Relaxed structures: HfZrO4

The crystal structure of HfZrO4 was changed from P21 to I41/a, Cmmm or P21/c. The composition was held, and the atoms and the lattice relaxed within each structure's symmetry.

HfZrO4 (Cmmm), relaxed in PBEsol (GPAW):
{"group": "Cmmm", "cell": {"a": 6.837, "b": 6.854, "c": 3.224}, "sites": [["Hf", "2b", 0, 0.5, 0], ["O", "4g", 0.1948, 0, 0], ["O", "4j", 0, 0.3055, 0.5], ["Zr", "2d", 0, 0, 0.5]]}
